Relaxed structures: Ta2W2C3N

Biaxial strain was applied to Ta2W2C3N in the (001) plane. Positive strain is tensile. Indices refer to the conventional cell of the ordered crystal (Fmm2). The atoms and the rest of the lattice relaxed, so that the only stress is the imposed one.

Ta2W2C3N (Fmm2), -1.5% biaxial strain in the (001) plane, relaxed in PBE (VASP):
{"group": "Fmm2", "cell": {"a": 5.649, "b": 5.837, "c": 10.365}, "sites": [["C", "4a", 0, 0, 0.338], ["C", "8c", 0, 0.2473, 0.5815], ["N", "4a", 0, 0, 0.8339], ["Ta", "8b", 0.25, 0.25, 0.2498], ["W", "8d", 0.2489, 0, 0.4995]]}

Ta2W2C3N (Fmm2), -3% biaxial strain in the (001) plane, relaxed in PBE (VASP):
{"group": "Fmm2", "cell": {"a": 5.563, "b": 5.748, "c": 10.468}, "sites": [["C", "4a", 0, 0, 0.8386], ["C", "8c", 0, 0.2471, 0.0821], ["N", "4a", 0, 0, 0.3342], ["Ta", "8b", 0.25, 0.25, 0.2494], ["W", "8d", 0.2491, 0, 0.9989]]}

Ta2W2C3N (Fmm2), -4.5% biaxial strain in the (001) plane, relaxed in PBE (VASP):
{"group": "Fmm2", "cell": {"a": 5.477, "b": 5.659, "c": 10.574}, "sites": [["C", "4a", 0, 0, 0.8393], ["C", "8c", 0, 0.247, 0.0826], ["N", "4a", 0, 0, 0.3347], ["Ta", "8b", 0.25, 0.25, 0.2489], ["W", "8d", 0.2493, 0, 0.9982]]}

Ta2W2C3N (Fmm2), -4.5% biaxial strain in the (001) plane, other dimensions held, relaxed in PBE (VASP):
{"group": "Fmm2", "cell": {"a": 5.477, "b": 5.659, "c": 10.269}, "sites": [["C", "4a", 0, 0, 0.8384], ["C", "8c", 0, 0.2472, 0.0822], ["N", "4a", 0, 0, 0.3346], ["Ta", "8b", 0.25, 0.25, 0.2493], ["W", "8d", 0.2494, 0, 0.9987]]}
